Relaxed structures: CuWO4

In CuWO4, every O atom was replaced by S or Se. Each began in the structure of CuWO4, and the atoms and the lattice relaxed within its symmetry.

CuWO4 (P2/c), spin-polarized, not the ground state, relaxed in HISS (our DFT code):
{"group": "P2/c", "cell": {"a": 4.7, "b": 5.483, "c": 5.056, "beta": 95.43}, "sites": [["Cu", "2e", 0, 0.1658, 0.75], ["O", "4g", 0.2518, 0.1111, 0.3642], ["O", "4g", 0.2837, 0.3925, 0.9208], ["W", "2f", 0.5, 0.3156, 0.25]]}

CuWS4 (P2/c), unstable to distortion according to a learned potential, relaxed in PBEsol (our DFT code):
{"group": "P2/c", "cell": {"a": 5.019, "b": 6.81, "c": 5.876, "beta": 91.82}, "sites": [["Cu", "2e", 0, 0.1386, 0.75], ["S", "4g", 0.2131, 0.3996, 0.5616], ["S", "4g", 0.2818, 0.1104, 0.064], ["W", "2f", 0.5, 0.3678, 0.25]]}

CuWSe4 (P2/c), unstable to distortion according to a learned potential, relaxed in PBEsol (our DFT code) (doubtful):
{"group": "P2/c", "cell": {"a": 5.394, "b": 7.046, "c": 6.113, "beta": 92.58}, "sites": [["Cu", "2e", 0, 0.1214, 0.75], ["Se", "4g", 0.2092, 0.3891, 0.5587], ["Se", "4g", 0.2906, 0.1085, 0.0629], ["W", "2f", 0.5, 0.3885, 0.25]]}

CuWSe4 (P2/c), unstable to distortion according to a learned potential, relaxed in r2SCAN (our DFT code):
{"group": "P2/c", "cell": {"a": 5.528, "b": 7.434, "c": 6.216, "beta": 91.17}, "sites": [["Cu", "2e", 0, 0.1648, 0.75], ["Se", "4g", 0.2424, 0.1188, 0.0814], ["Se", "4g", 0.2495, 0.4006, 0.5704], ["W", "2f", 0.5, 0.3339, 0.25]]}

CuWSe4 (P2/c), unstable to distortion according to a learned potential, relaxed in HISS (our DFT code):
{"group": "P2/c", "cell": {"a": 5.43, "b": 7.001, "c": 6.221, "beta": 91.19}, "sites": [["Cu", "2e", 0, 0.1146, 0.75], ["Se", "4g", 0.2139, 0.394, 0.5594], ["Se", "4g", 0.3197, 0.1015, 0.046], ["W", "2f", 0.5, 0.3916, 0.25]]}

CuWSe4 (P2/c), unstable to distortion according to a learned potential, relaxed in LDA (SIESTA):
{"group": "P2/c", "cell": {"a": 5.407, "b": 6.993, "c": 6.101, "beta": 92.24}, "sites": [["Cu", "2e", 0, 0.1182, 0.75], ["Se", "4g", 0.2102, 0.387, 0.56], ["Se", "4g", 0.2882, 0.1087, 0.0633], ["W", "2f", 0.5, 0.3883, 0.25]]}
